Relaxed structures: AgAlS2

In AgAlS2, one Ag atom in 8 was replaced by Cd, Hg or Pb. All runs used one cell of 32 atoms, in which the atoms and the lattice relaxed.

Cd substituting for Ag in AgAlS2 (I-42d), 1 in 8, relaxed in r2SCAN:
{"group": "I-4", "cell": {"a": 8.175, "c": 20.669}, "sites": [["Ag", "2a", 0, 0, 0], ["Ag", "2c", 0, 0.5, 0.25], ["Ag", "2d", 0, 0.5, 0.75], ["Ag", "8g", 0.2469, 0.7509, 0.8744], ["Al", "4e", 0, 0, 0.2515], ["Al", "4f", 0, 0.5, 0.5001], ["Al", "8g", 0.2468, 0.2478, 0.8736], ["Cd", "2b", 0, 0, 0.5], ["S", "8g", 0.022, 0.7745, 0.1888], ["S", "8g", 0.0232, 0.7718, 0.687], ["S", "8g", 0.0232, 0.2798, 0.4344], ["S", "8g", 0.0236, 0.2728, 0.9379]]}

Cd substituting for Ag in AgAlS2 (I-42d), 1 in 8, relaxed in PBEsol:
{"group": "I-4", "cell": {"a": 8.015, "c": 20.944}, "sites": [["Ag", "2a", 0, 0, 0], ["Ag", "2c", 0, 0.5, 0.25], ["Ag", "2d", 0, 0.5, 0.75], ["Ag", "8g", 0.247, 0.7505, 0.8747], ["Al", "4e", 0, 0, 0.2511], ["Al", "4f", 0, 0.5, 0.501], ["Al", "8g", 0.2465, 0.2482, 0.8733], ["Cd", "2b", 0, 0, 0.5], ["S", "8g", 0.0173, 0.7697, 0.1885], ["S", "8g", 0.0185, 0.7679, 0.6872], ["S", "8g", 0.0192, 0.2743, 0.4351], ["S", "8g", 0.0196, 0.268, 0.9377]]}

Hg substituting for Ag in AgAlS2 (I-42d), 1 in 8, relaxed in r2SCAN:
{"group": "I-4", "cell": {"a": 8.19, "c": 20.591}, "sites": [["Ag", "2a", 0, 0, 0], ["Ag", "2c", 0, 0.5, 0.25], ["Ag", "2d", 0, 0.5, 0.75], ["Ag", "8g", 0.2434, 0.7508, 0.8739], ["Al", "4e", 0, 0, 0.2521], ["Al", "4f", 0, 0.5, 0.0007], ["Al", "8g", 0.2471, 0.7527, 0.1263], ["Hg", "2b", 0, 0, 0.5], ["S", "8g", 0.021, 0.2864, 0.4316], ["S", "8g", 0.0223, 0.7754, 0.1894], ["S", "8g", 0.0235, 0.7715, 0.6867], ["S", "8g", 0.0247, 0.2731, 0.9383]]}

Hg substituting for Ag in AgAlS2 (I-42d), 1 in 8, relaxed in PBEsol:
{"group": "I-4", "cell": {"a": 8.035, "c": 20.852}, "sites": [["Ag", "2a", 0, 0, 0], ["Ag", "2c", 0, 0.5, 0.25], ["Ag", "2d", 0, 0.5, 0.75], ["Ag", "8g", 0.2435, 0.7504, 0.8739], ["Al", "4e", 0, 0, 0.2522], ["Al", "4f", 0, 0.5, 0.0003], ["Al", "8g", 0.2464, 0.753, 0.1265], ["Hg", "2b", 0, 0, 0.5], ["S", "8g", 0.0171, 0.2823, 0.4319], ["S", "8g", 0.0175, 0.7713, 0.1894], ["S", "8g", 0.0198, 0.7672, 0.6867], ["S", "8g", 0.0205, 0.2688, 0.9382]]}

Pb substituting for Ag in AgAlS2 (I-42d), 1 in 8, relaxed in r2SCAN:
{"group": "I-4", "cell": {"a": 8.296, "c": 20.282}, "sites": [["Ag", "2a", 0, 0, 0], ["Ag", "2c", 0, 0.5, 0.25], ["Ag", "2d", 0, 0.5, 0.75], ["Ag", "8g", 0.2463, 0.7489, 0.8743], ["Al", "4e", 0, 0, 0.252], ["Al", "4f", 0, 0.5, 0.5013], ["Al", "8g", 0.2454, 0.2465, 0.8727], ["Pb", "2b", 0, 0, 0.5], ["S", "8g", 0.0213, 0.7758, 0.1895], ["S", "8g", 0.0241, 0.7723, 0.6869], ["S", "8g", 0.0243, 0.2726, 0.9376], ["S", "8g", 0.0246, 0.2941, 0.4306]]}

Pb substituting for Ag in AgAlS2 (I-42d), 1 in 8, relaxed in PBEsol:
{"group": "I-4", "cell": {"a": 8.132, "c": 20.623}, "sites": [["Ag", "2a", 0, 0, 0], ["Ag", "2c", 0, 0.5, 0.25], ["Ag", "2d", 0, 0.5, 0.75], ["Ag", "8g", 0.2438, 0.7484, 0.8745], ["Al", "4e", 0, 0, 0.2523], ["Al", "4f", 0, 0.5, 0.5014], ["Al", "8g", 0.2438, 0.2452, 0.8721], ["Pb", "2b", 0, 0, 0.5], ["S", "8g", 0.0156, 0.7719, 0.1897], ["S", "8g", 0.0199, 0.7677, 0.6867], ["S", "8g", 0.0199, 0.2924, 0.4294], ["S", "8g", 0.0206, 0.268, 0.9381]]}
